Crystal record: Mg2GeO4 (I-42m)

This crystal was modelled from Zn2SiO4 (I-42m) by replacing Si by Ge, then replacing Zn by Mg.

Method
r2SCAN: meta-GGA DFT (our DFT code), gave the structure
G0W0@HSE06: many-body GW (VASP), at the r2SCAN geometry
PBEsol: plane-wave DFT (our DFT code), relaxed for itself

Computing times, on virtual CPUs of a shared Intel Xeon server
Method | k-points | One run
r2SCAN (our DFT code) | 8×8×8 | 2.2 min on 1 CPU
PBEsol (our DFT code) | 8×8×8 | 84 s on 1 CPU
OFR2 (VASP) | 8×8×8 | not given
B1WC (VASP) | 3×3×3 | not given
HSE06 (our DFT code) | 3×3×3 | 58 s on 1 CPU
G0W0@HSE06 (VASP) | 4×4×4 | not given
evGW0@r2SCAN (VASP) | 3×3×3 | not given
RPA@r2SCAN (VASP) | n/a | not given
One run is the wall time to compute the 7-atom cell from scratch, at fixed geometry with those k-points, plus any analysis of its bands, orbitals and charges, which differs between methods. Semilocal runs correct the energies, forces and stresses of B1WC (VASP) and HSE06 (our DFT code) for a coarse k-mesh, and a single run's time leaves them out. The RPA's time for a cell covers about twenty starts of its program, on the primitive cell and several k-meshes, which count as one run.

The G0W0@HSE06 gap is rough, as its basis and k-mesh aren't fully converged.

Structure
The crystal is tetragonal (I-42m). Its primitive cell in POSCAR format:
Mg2GeO4
1.0
-2.4275 2.4275 3.9565
2.4275 -2.4275 3.9565
2.4275 2.4275 -3.9565
O Ge Mg
4 1 2
Direct
0.9237 0.3368 0
0.6632 0.6632 0.5869
0.3368 0.9237 0
0.0763 0.0763 0.4131
0 0 0
0.25 0.75 0.5
0.75 0.25 0.5

Mg has 4 O at 1.98 Å; Ge has 4 O at 1.75 Å.

Properties
Property | r2SCAN | G0W0@HSE06 | PBEsol
Band gap (eV) | 4.19 | 6.81 | 3.41
Formation energy (eV/atom) | −2.446 | n/a | −2.287
Volume per atom (Å³) | 13.32 | n/a | 13.41
Mean static permittivity | 5.3 | n/a | 5.7
Bulk modulus (GPa) | n/a | n/a | 81
Harmonic-mean electron mass (m_e) | 0.404 | n/a | 0.387

In r2SCAN the gap is indirect; the valence edge is mainly O p; the conduction edge is mainly Mg s and O s. The self-consistent evGW0@r2SCAN in the program VASP gives a band gap of 6.70 eV.

Stability
At 0 K, r2SCAN finds no imaginary vibration at the zone centre. The RPA's numerical error is about 5 meV per atom in a crystal with a clear gap and 15 in one without, or at times three times that, so it doesn't resolve smaller differences. In RPA@r2SCAN (VASP), at the r2SCAN geometry, this crystal's formation energy from the elements is −2.516 eV/atom.